Ni5GeAl (P4/mmm)

Ni5GeAl was derived from Ni5GeSi (P4/mmm) by replacing Si by Al.

Method
Structure relaxed by r2SCAN in our DFT code. Relaxed separately: the hybrid HSE06 (our DFT code), PBEsol (our DFT code) and the machine-learned potential PET-OMat-S.

Computing times, on virtual CPUs of a shared AMD EPYC server
Method | k-points | One run
r2SCAN (our DFT code) | 10×10×6 | 46 s on 1 CPU
PBEsol (our DFT code) | 10×10×6 | 35 s on 1 CPU
r2SCAN+rVV10 (our DFT code) | 10×10×6 | 31 s on 1 CPU
TM (VASP) | 10×10×6 | not given
HSE06 (our DFT code) | 8×8×5 | 38 s on 4 CPUs
PET-OMat-S | n/a | under 1 s on 1 CPU
One run is the wall time to compute the 7-atom cell from scratch, at fixed geometry with those k-points, plus any analysis of its bands, orbitals and charges, which differs between methods.

A machine-learned potential finds that this structure, once disturbed, distorts and gains at least 7 meV per atom. The properties listed below are for a state with no moment on Ni. HSE06 tends to make a metal's bands too wide and its moments too large, so a GGA is often nearer to measurement. The density of states is a broadened average over interpolated bands, and can be 20% or more from the value at the Fermi level itself.

Structure
The crystal is tetragonal (P4/mmm). Its primitive cell in fractional coordinates:
a, b, c = 3.65, 3.65, 6.306 Å; α, β, γ = 90°, 90°, 90°
Al 0 0 0.5
Ni 0 0 0
Ni 0 0.5 0.2595
Ni 0 0.5 0.7405
Ni 0.5 0 0.2595
Ni 0.5 0 0.7405
Ge 0.5 0.5 0

Properties
Property | r2SCAN | HSE06 | PBEsol | PET-OMat-S
Formation energy (eV/atom) | −0.149 | −0.180 | −0.207 | −0.195
Volume per atom (Å³) | 12.01 | 11.96 | 11.95 | 12.32
Bulk modulus (GPa) | n/a | n/a | 167 | 152
Density of states at E_F (states/eV per atom) | 0.95 | 0.30 | 0.95 | n/a
Shear modulus (GPa) | n/a | n/a | 57 | 49
Debye temperature from elasticity (K) | n/a | n/a | 397 | 368
Highest phonon at Γ (cm⁻¹) | n/a | 370 | 386 | 378

It has no band gap in r2SCAN, and the states at the Fermi level are mainly Ni d. It has none in HSE06 either.

Stability
At 0 K, PBEsol finds no imaginary vibration at the zone centre, though PET-OMat-S finds it unstable, with imaginary vibration in a supercell of 56 atoms (down to 70i cm⁻¹).